Relaxed structures: Pd3Bi2S2

In Pd3Bi2S2, every S atom was replaced by O, Se or Te. Each began in the structure of Pd3Bi2S2, and the atoms and the lattice relaxed within its symmetry.

Pd3Bi2Se2 (R-3m), held on the lattice of Pd3Bi2S2, relaxed in PBEsol (VASP):
{"group": "R-3m", "cell": {"a": 6.049, "c": 13.392}, "sites": [["Bi", "3a", 0, 0, 0], ["Bi", "3b", 0, 0, 0.5], ["Pd", "9d", 0, 0.5, 0.5], ["Se", "6c", 0, 0, 0.2905]]}
